Relaxed structures: KSnAs

Biaxial strain was applied to KSnAs in the (10-10) plane. Positive strain is tensile. The atoms and the rest of the lattice relaxed, so that the only stress is the imposed one.

KSnAs (P63mc), relaxed in WC (GPAW):
{"group": "P6_3mc", "cell": {"a": 4.103, "c": 12.708}, "sites": [["As", "2b", "1/3", "2/3", 0.3143], ["K", "2b", "1/3", "2/3", 0.9916], ["Sn", "2a", 0, 0, 0.2097]]}

KSnAs (P63mc), relaxed in SCAN (VASP):
{"group": "P6_3mc", "cell": {"a": 4.13, "c": 12.78}, "sites": [["As", "2b", "1/3", "2/3", 0.3134], ["K", "2b", "1/3", "2/3", 0.9922], ["Sn", "2a", 0, 0, 0.2099]]}

KSnAs (P63mc), -2% biaxial strain in the (10-10) plane, relaxed in r2SCAN (VASP):
{"group": "Cmc2_1", "cell": {"a": 4.056, "b": 7.253, "c": 12.555}, "sites": [["As", "4a", 0, 0.3373, 0.686], ["K", "4a", 0, 0.3343, 0.0078], ["Sn", "4a", 0, 0.0062, 0.7907]]}

KSnAs (P63mc), -2% biaxial strain in the (10-10) plane, relaxed in PBEsol (VASP):
{"group": "Cmc2_1", "cell": {"a": 4.025, "b": 7.202, "c": 12.465}, "sites": [["As", "4a", 0, 0.3374, 0.6852], ["K", "4a", 0, 0.3344, 0.0078], ["Sn", "4a", 0, 0.0067, 0.7915]]}

KSnAs (P63mc), -2% biaxial strain in the (10-10) plane, relaxed in SCAN (VASP):
{"group": "Cmc2_1", "cell": {"a": 4.047, "b": 7.239, "c": 12.525}, "sites": [["As", "4a", 0, 0.3378, 0.686], ["K", "4a", 0, 0.3336, 0.0073], ["Sn", "4a", 0, 0.0067, 0.7913]]}

KSnAs (P63mc), -2% biaxial strain in the (10-10) plane, relaxed in LDA (CP2K):
{"group": "Cmc2_1", "cell": {"a": 3.978, "b": 7.117, "c": 12.115}, "sites": [["As", "4a", 0, 0.3373, 0.6843], ["K", "4a", 0, 0.3343, 0.0078], ["Sn", "4a", 0, 0.0063, 0.7924]]}

KSnAs (P63mc), -1% biaxial strain in the (10-10) plane, relaxed in r2SCAN (VASP):
{"group": "Cmc2_1", "cell": {"a": 4.097, "b": 7.209, "c": 12.684}, "sites": [["As", "4a", 0, 0.3352, 0.6863], ["K", "4a", 0, 0.3338, 0.0081], ["Sn", "4a", 0, 0.003, 0.7901]]}

KSnAs (P63mc), -1% biaxial strain in the (10-10) plane, relaxed in PBEsol (VASP):
{"group": "Cmc2_1", "cell": {"a": 4.066, "b": 7.157, "c": 12.592}, "sites": [["As", "4a", 0, 0.3355, 0.6855], ["K", "4a", 0, 0.3338, 0.0081], ["Sn", "4a", 0, 0.0035, 0.7909]]}

KSnAs (P63mc), -1% biaxial strain in the (10-10) plane, relaxed in SCAN (VASP):
{"group": "Cmc2_1", "cell": {"a": 4.088, "b": 7.196, "c": 12.653}, "sites": [["As", "4a", 0, 0.3362, 0.6863], ["K", "4a", 0, 0.3331, 0.0075], ["Sn", "4a", 0, 0.0039, 0.7907]]}

KSnAs (P63mc), -1% biaxial strain in the (10-10) plane, relaxed in LDA (CP2K):
{"group": "Cmc2_1", "cell": {"a": 4.019, "b": 7.073, "c": 12.239}, "sites": [["As", "4a", 0, 0.3353, 0.6846], ["K", "4a", 0, 0.3338, 0.0081], ["Sn", "4a", 0, 0.0031, 0.7918]]}

KSnAs (P63mc), +1% biaxial strain in the (10-10) plane, relaxed in r2SCAN (VASP):
{"group": "Cmc2_1", "cell": {"a": 4.18, "b": 7.129, "c": 12.94}, "sites": [["As", "4a", 0, 0.3316, 0.8132], ["K", "4a", 0, 0.3327, 0.4911], ["Sn", "4a", 0, 0.0029, 0.2112]]}

KSnAs (P63mc), +1% biaxial strain in the (10-10) plane, relaxed in PBEsol (VASP):
{"group": "Cmc2_1", "cell": {"a": 4.148, "b": 7.072, "c": 12.846}, "sites": [["As", "4a", 0, 0.3313, 0.814], ["K", "4a", 0, 0.3328, 0.4911], ["Sn", "4a", 0, 0.0034, 0.2104]]}

KSnAs (P63mc), +1% biaxial strain in the (10-10) plane, relaxed in SCAN (VASP):
{"group": "Cmc2_1", "cell": {"a": 4.171, "b": 7.112, "c": 12.909}, "sites": [["As", "4a", 0, 0.3308, 0.8132], ["K", "4a", 0, 0.3329, 0.4917], ["Sn", "4a", 0, 0.0036, 0.2106]]}

KSnAs (P63mc), +1% biaxial strain in the (10-10) plane, relaxed in LDA (CP2K):
{"group": "Cmc2_1", "cell": {"a": 4.1, "b": 6.991, "c": 12.486}, "sites": [["As", "4a", 0, 0.3315, 0.6852], ["K", "4a", 0, 0.3328, 0.0087], ["Sn", "4a", 0, 0.003, 0.2905]]}

KSnAs (P63mc), +2% biaxial strain in the (10-10) plane, relaxed in r2SCAN (VASP):
{"group": "Cmc2_1", "cell": {"a": 4.221, "b": 7.092, "c": 13.068}, "sites": [["As", "4a", 0, 0.3299, 0.813], ["K", "4a", 0, 0.3321, 0.4906], ["Sn", "4a", 0, 0.0056, 0.2119]]}

KSnAs (P63mc), +2% biaxial strain in the (10-10) plane, relaxed in PBEsol (VASP):
{"group": "Cmc2_1", "cell": {"a": 4.189, "b": 7.034, "c": 12.973}, "sites": [["As", "4a", 0, 0.3299, 0.8137], ["K", "4a", 0, 0.332, 0.4907], ["Sn", "4a", 0, 0.006, 0.2111]]}

KSnAs (P63mc), +2% biaxial strain in the (10-10) plane, relaxed in WC (GPAW):
{"group": "Cmc2_1", "cell": {"a": 4.184, "b": 7.026, "c": 12.965}, "sites": [["As", "4a", 0, 0.3296, 0.6863], ["K", "4a", 0, 0.3321, 0.0093], ["Sn", "4a", 0, 0.0063, 0.289]]}

KSnAs (P63mc), +2% biaxial strain in the (10-10) plane, relaxed in SCAN (VASP):
{"group": "Cmc2_1", "cell": {"a": 4.212, "b": 7.075, "c": 13.036}, "sites": [["As", "4a", 0, 0.3297, 0.8129], ["K", "4a", 0, 0.3322, 0.4914], ["Sn", "4a", 0, 0.0059, 0.2113]]}

KSnAs (P63mc), +2% biaxial strain in the (10-10) plane, relaxed in LDA (CP2K):
{"group": "Cmc2_1", "cell": {"a": 4.14, "b": 6.953, "c": 12.61}, "sites": [["As", "4a", 0, 0.3297, 0.8145], ["K", "4a", 0, 0.3322, 0.4908], ["Sn", "4a", 0, 0.0059, 0.2102]]}

KSnAs (P63mc), +2% biaxial strain in the (10-10) plane, other dimensions held, relaxed in r2SCAN (VASP):
{"group": "Cmc2_1", "cell": {"a": 4.221, "b": 7.168, "c": 13.068}, "sites": [["As", "4a", 0, 0.3311, 0.8129], ["K", "4a", 0, 0.3327, 0.4905], ["Sn", "4a", 0, 0.0035, 0.2121]]}

KSnAs (P63mc), +2% biaxial strain in the (10-10) plane, other dimensions held, relaxed in PBEsol (VASP):
{"group": "Cmc2_1", "cell": {"a": 4.189, "b": 7.114, "c": 12.973}, "sites": [["As", "4a", 0, 0.3312, 0.8136], ["K", "4a", 0, 0.3325, 0.4904], ["Sn", "4a", 0, 0.0037, 0.2115]]}

KSnAs (P63mc), +2% biaxial strain in the (10-10) plane, other dimensions held, relaxed in SCAN (VASP):
{"group": "Cmc2_1", "cell": {"a": 4.212, "b": 7.152, "c": 13.036}, "sites": [["As", "4a", 0, 0.3307, 0.8127], ["K", "4a", 0, 0.3327, 0.4912], ["Sn", "4a", 0, 0.004, 0.2116]]}

KSnAs (P63mc), +2% biaxial strain in the (10-10) plane, other dimensions held, relaxed in LDA (CP2K):
{"group": "Cmc2_1", "cell": {"a": 4.14, "b": 7.031, "c": 12.61}, "sites": [["As", "4a", 0, 0.3311, 0.8144], ["K", "4a", 0, 0.3327, 0.4907], ["Sn", "4a", 0, 0.0036, 0.2104]]}
